Relaxed structures: W2Cr2CN3

The amount of Mo in W2Cr2CN3 was varied, by putting it in place of one W atom in cells of 72, 32 and 16 atoms. In each cell the atoms and the lattice relaxed.

W2Cr2CN3 (P-6m2), relaxed in r2SCAN+rVV10:
{"group": "P-6m2", "cell": {"a": 2.785, "c": 10.902}, "sites": [["C", "1e", "2/3", "1/3", 0], ["Cr", "2g", 0, 0, 0.1168], ["N", "1f", "2/3", "1/3", 0.5], ["N", "2i", "2/3", "1/3", 0.2389], ["W", "2g", 0, 0, 0.3668]]}

Mo substituting for W in W2Cr2CN3 (P-6m2), 5.56% Mo, relaxed in r2SCAN:
{"group": "P3m1", "cell": {"a": 8.375, "c": 10.912}, "sites": [["C", "3d", 0.222, 0.111, 0.9997], ["C", "3d", 0.2222, 0.4444, 0.0001], ["C", "3d", 0.5556, 0.1112, 0], ["Cr", "1a", 0, 0, 0.1169], ["Cr", "1a", 0, 0, 0.883], ["Cr", "1b", "1/3", "2/3", 0.1169], ["Cr", "1b", "1/3", "2/3", 0.8835], ["Cr", "1c", "2/3", "1/3", 0.1167], ["Cr", "1c", "2/3", "1/3", 0.8834], ["Cr", "6e", 0, 0.3333, 0.8834], ["Cr", "6e", 0.3335, 0.0005, 0.1167], ["Mo", "1a", 0, 0, 0.3664], ["N", "3d", 0.222, 0.4441, 0.2398], ["N", "3d", 0.2221, 0.4441, 0.4996], ["N", "3d", 0.2222, 0.1111, 0.7604], ["N", "3d", 0.2223, 0.4446, 0.7605], ["N", "3d", 0.2238, 0.1119, 0.2378], ["N", "3d", 0.2238, 0.1119, 0.502], ["N", "3d", 0.5555, 0.1111, 0.7606], ["N", "3d", 0.5556, 0.1112, 0.2397], ["N", "3d", 0.5556, 0.1113, 0.4998], ["W", "1a", 0, 0, 0.6324], ["W", "1b", "1/3", "2/3", 0.3668], ["W", "1b", "1/3", "2/3", 0.633], ["W", "1c", "2/3", "1/3", 0.367], ["W", "1c", "2/3", "1/3", 0.6334], ["W", "6e", 0.333, 0.0004, 0.3668], ["W", "6e", 0.3336, 0.0003, 0.6331]]}

Mo substituting for W in W2Cr2CN3 (P-6m2), 5.56% Mo, relaxed in PBEsol:
{"group": "P3m1", "cell": {"a": 8.331, "c": 10.859}, "sites": [["C", "3d", 0.222, 0.111, 0.9998], ["C", "3d", 0.2222, 0.4444, 0.0001], ["C", "3d", 0.5556, 0.1112, 0], ["Cr", "1a", 0, 0, 0.1174], ["Cr", "1a", 0, 0, 0.8827], ["Cr", "1b", "1/3", "2/3", 0.1172], ["Cr", "1b", "1/3", "2/3", 0.883], ["Cr", "1c", "2/3", "1/3", 0.117], ["Cr", "1c", "2/3", "1/3", 0.883], ["Cr", "6e", 0, 0.3333, 0.883], ["Cr", "6e", 0.3335, 0.0004, 0.1171], ["Mo", "1a", 0, 0, 0.3663], ["N", "3d", 0.222, 0.4441, 0.2381], ["N", "3d", 0.2221, 0.4442, 0.4997], ["N", "3d", 0.2222, 0.1111, 0.7621], ["N", "3d", 0.2223, 0.4446, 0.7622], ["N", "3d", 0.2235, 0.1117, 0.2364], ["N", "3d", 0.2236, 0.1118, 0.5017], ["N", "3d", 0.5556, 0.1111, 0.7623], ["N", "3d", 0.5556, 0.1112, 0.238], ["N", "3d", 0.5556, 0.1112, 0.4998], ["W", "1a", 0, 0, 0.6326], ["W", "1b", "1/3", "2/3", 0.3666], ["W", "1b", "1/3", "2/3", 0.6332], ["W", "1c", "2/3", "1/3", 0.3667], ["W", "1c", "2/3", "1/3", 0.6336], ["W", "6e", 0.3329, 0.0004, 0.3666], ["W", "6e", 0.3336, 0.0003, 0.6334]]}

Mo substituting for W in W2Cr2CN3 (P-6m2), 5.56% Mo, relaxed in r2SCAN+rVV10:
{"group": "P3m1", "cell": {"a": 8.356, "c": 10.897}, "sites": [["C", "3d", 0.222, 0.111, 0.9997], ["C", "3d", 0.2222, 0.4444, 0.0001], ["C", "3d", 0.5556, 0.1112, 0], ["Cr", "1a", 0, 0, 0.1171], ["Cr", "1a", 0, 0, 0.8829], ["Cr", "1b", "1/3", "2/3", 0.117], ["Cr", "1b", "1/3", "2/3", 0.8833], ["Cr", "1c", "2/3", "1/3", 0.1168], ["Cr", "1c", "2/3", "1/3", 0.8833], ["Cr", "6e", 0, 0.3333, 0.8832], ["Cr", "6e", 0.3335, 0.0004, 0.1168], ["Mo", "1a", 0, 0, 0.3664], ["N", "3d", 0.222, 0.4441, 0.2394], ["N", "3d", 0.2221, 0.4442, 0.4996], ["N", "3d", 0.2222, 0.1111, 0.7608], ["N", "3d", 0.2223, 0.4446, 0.7609], ["N", "3d", 0.2238, 0.1119, 0.2375], ["N", "3d", 0.2238, 0.1119, 0.502], ["N", "3d", 0.5555, 0.1111, 0.761], ["N", "3d", 0.5556, 0.1112, 0.2393], ["N", "3d", 0.5556, 0.1113, 0.4998], ["W", "1a", 0, 0, 0.6325], ["W", "1b", "1/3", "2/3", 0.3668], ["W", "1b", "1/3", "2/3", 0.633], ["W", "1c", "2/3", "1/3", 0.367], ["W", "1c", "2/3", "1/3", 0.6334], ["W", "6e", 0.333, 0.0004, 0.3668], ["W", "6e", 0.3336, 0.0003, 0.6332]]}

Mo substituting for W in W2Cr2CN3 (P-6m2), 5.56% Mo, relaxed in HSE06:
{"group": "P3m1", "cell": {"a": 8.315, "c": 10.84}, "sites": [["C", "3d", 0.2219, 0.1109, 0.9997], ["C", "3d", 0.2222, 0.4444, 0.0001], ["C", "3d", 0.5556, 0.1112, 0.0001], ["Cr", "1a", 0, 0, 0.1178], ["Cr", "1a", 0, 0, 0.8822], ["Cr", "1b", "1/3", "2/3", 0.1179], ["Cr", "1b", "1/3", "2/3", 0.8827], ["Cr", "1c", "2/3", "1/3", 0.1175], ["Cr", "1c", "2/3", "1/3", 0.8826], ["Cr", "6e", 0.0001, 0.3334, 0.8825], ["Cr", "6e", 0.3334, 0.0004, 0.1176], ["Mo", "1a", 0, 0, 0.3666], ["N", "3d", 0.222, 0.444, 0.2387], ["N", "3d", 0.2221, 0.4441, 0.4996], ["N", "3d", 0.2222, 0.1111, 0.7616], ["N", "3d", 0.2223, 0.4446, 0.7616], ["N", "3d", 0.2233, 0.1117, 0.2368], ["N", "3d", 0.2236, 0.1118, 0.5018], ["N", "3d", 0.5555, 0.1111, 0.7619], ["N", "3d", 0.5556, 0.1112, 0.2386], ["N", "3d", 0.5556, 0.1113, 0.4997], ["W", "1a", 0, 0, 0.6326], ["W", "1b", "1/3", "2/3", 0.3668], ["W", "1b", "1/3", "2/3", 0.6331], ["W", "1c", "2/3", "1/3", 0.3669], ["W", "1c", "2/3", "1/3", 0.6335], ["W", "6e", 0.3329, 0.0005, 0.3668], ["W", "6e", 0.3336, 0.0003, 0.6332]]}

Mo substituting for W in W2Cr2CN3 (P-6m2), 12.5% Mo, relaxed in r2SCAN:
{"group": "P3m1", "cell": {"a": 5.583, "c": 10.905}, "sites": [["C", "1a", 0, 0, 0], ["C", "3d", 0.5001, 0.0002, 0.9998], ["Cr", "1c", "2/3", "1/3", 0.1172], ["Cr", "1c", "2/3", "1/3", 0.883], ["Cr", "3d", 0.1668, 0.3335, 0.8834], ["Cr", "3d", 0.1671, 0.3342, 0.1169], ["Mo", "1c", "2/3", "1/3", 0.3664], ["N", "1a", 0, 0, 0.2403], ["N", "1a", 0, 0, 0.4993], ["N", "1a", 0, 0, 0.7606], ["N", "3d", 0.0021, 0.5011, 0.2383], ["N", "3d", 0.0022, 0.5011, 0.5015], ["N", "3d", 0.5002, 0.0003, 0.7604], ["W", "1c", "2/3", "1/3", 0.6322], ["W", "3d", 0.1671, 0.3341, 0.3668], ["W", "3d", 0.1671, 0.3343, 0.6332]]}

Mo substituting for W in W2Cr2CN3 (P-6m2), 12.5% Mo, relaxed in PBEsol:
{"group": "P3m1", "cell": {"a": 5.554, "c": 10.85}, "sites": [["C", "1a", 0, 0, 0], ["C", "3d", 0.5001, 0.0002, 0.9999], ["Cr", "1c", "2/3", "1/3", 0.1176], ["Cr", "1c", "2/3", "1/3", 0.8827], ["Cr", "3d", 0.1668, 0.3335, 0.883], ["Cr", "3d", 0.167, 0.3341, 0.1172], ["Mo", "1c", "2/3", "1/3", 0.3663], ["N", "1a", 0, 0, 0.2386], ["N", "1a", 0, 0, 0.4994], ["N", "1a", 0, 0, 0.7623], ["N", "3d", 0.0018, 0.5009, 0.2369], ["N", "3d", 0.0019, 0.501, 0.5012], ["N", "3d", 0.5002, 0.0003, 0.762], ["W", "1c", "2/3", "1/3", 0.6324], ["W", "3d", 0.167, 0.3341, 0.3666], ["W", "3d", 0.1671, 0.3342, 0.6334]]}

Mo substituting for W in W2Cr2CN3 (P-6m2), 12.5% Mo, relaxed in r2SCAN+rVV10:
{"group": "P3m1", "cell": {"a": 5.57, "c": 10.89}, "sites": [["C", "1a", 0, 0, 0], ["C", "3d", 0.5001, 0.0002, 0.9998], ["Cr", "1c", "2/3", "1/3", 0.1173], ["Cr", "1c", "2/3", "1/3", 0.8829], ["Cr", "3d", 0.1668, 0.3335, 0.8832], ["Cr", "3d", 0.1671, 0.3341, 0.117], ["Mo", "1c", "2/3", "1/3", 0.3665], ["N", "1a", 0, 0, 0.2399], ["N", "1a", 0, 0, 0.4993], ["N", "1a", 0, 0, 0.761], ["N", "3d", 0.0021, 0.501, 0.2379], ["N", "3d", 0.0022, 0.5011, 0.5015], ["N", "3d", 0.5002, 0.0004, 0.7608], ["W", "1c", "2/3", "1/3", 0.6322], ["W", "3d", 0.1671, 0.3341, 0.3668], ["W", "3d", 0.1671, 0.3342, 0.6333]]}

Mo substituting for W in W2Cr2CN3 (P-6m2), 12.5% Mo, relaxed in HSE06:
{"group": "P3m1", "cell": {"a": 5.541, "c": 10.837}, "sites": [["C", "1a", 0, 0, 0.9999], ["C", "3d", 0.5003, 0.0005, 0.9999], ["Cr", "1c", "2/3", "1/3", 0.1181], ["Cr", "1c", "2/3", "1/3", 0.8823], ["Cr", "3d", 0.1667, 0.3334, 0.8826], ["Cr", "3d", 0.1669, 0.3339, 0.1176], ["Mo", "1c", "2/3", "1/3", 0.3666], ["N", "1a", 0, 0, 0.2392], ["N", "1a", 0, 0, 0.4993], ["N", "1a", 0, 0, 0.7618], ["N", "3d", 0.0016, 0.5008, 0.2374], ["N", "3d", 0.0019, 0.5009, 0.5011], ["N", "3d", 0.5002, 0.0003, 0.7616], ["W", "1c", "2/3", "1/3", 0.6323], ["W", "3d", 0.167, 0.334, 0.3667], ["W", "3d", 0.1671, 0.3342, 0.6333]]}

Mo substituting for W in W2Cr2CN3 (P-6m2), 25% Mo, relaxed in r2SCAN:
16
Lattice="2.7897 0 0 -1.3949 2.416 0 0 0 21.8058" pbc="T T T"
C 1.395 0.805 0.002
Cr 0 0 1.289
N 1.395 0.805 2.584
Mo 0 0 3.998
N 1.395 0.805 5.488
W 0 0 6.894
N 1.395 0.805 8.287
Cr 0 0 9.622
C 1.395 0.805 10.895
Cr 0 0 12.171
N 1.395 0.805 13.507
W 0 0 14.901
N 1.395 0.805 16.356
W 0 0 17.81
N 1.395 0.805 19.201
Cr 0 0 20.54

Mo substituting for W in W2Cr2CN3 (P-6m2), 25% Mo, relaxed in PBEsol:
16
Lattice="2.7754 0 0 -1.3877 2.4036 0 0 0 21.6902" pbc="T T T"
C 1.388 0.801 0.006
Cr 0 0 1.288
N 1.388 0.801 2.563
Mo 0 0 3.977
N 1.388 0.801 5.448
W 0 0 6.856
N 1.388 0.801 8.256
Cr 0 0 9.565
C 1.388 0.801 10.835
Cr 0 0 12.109
N 1.388 0.801 13.418
W 0 0 14.819
N 1.388 0.801 16.27
W 0 0 17.719
N 1.388 0.801 19.118
Cr 0 0 20.429

Mo substituting for W in W2Cr2CN3 (P-6m2), 25% Mo, relaxed in r2SCAN+rVV10:
16
Lattice="2.7834 0 0 -1.3917 2.4105 0 0 0 21.777" pbc="T T T"
C 1.392 0.804 0.002
Cr 0 0 1.287
N 1.392 0.804 2.578
Mo 0 0 3.993
N 1.392 0.804 5.479
W 0 0 6.885
N 1.392 0.804 8.281
Cr 0 0 9.608
C 1.392 0.804 10.881
Cr 0 0 12.156
N 1.392 0.804 13.485
W 0 0 14.881
N 1.392 0.804 16.335
W 0 0 17.786
N 1.392 0.804 19.179
Cr 0 0 20.511

Mo substituting for W in W2Cr2CN3 (P-6m2), 25% Mo, relaxed in HSE06:
16
Lattice="2.7678 0 0 -1.3839 2.397 0 0 0 21.6708" pbc="T T T"
C 1.384 0.799 0.009
Cr 0 0 1.289
N 1.384 0.799 2.565
Mo 0 0 3.974
N 1.384 0.799 5.442
W 0 0 6.848
N 1.384 0.799 8.244
Cr 0 0 9.552
C 1.384 0.799 10.825
Cr 0 0 12.102
N 1.384 0.799 13.408
W 0 0 14.808
N 1.384 0.799 16.255
W 0 0 17.702
N 1.384 0.799 19.101
Cr 0 0 20.408
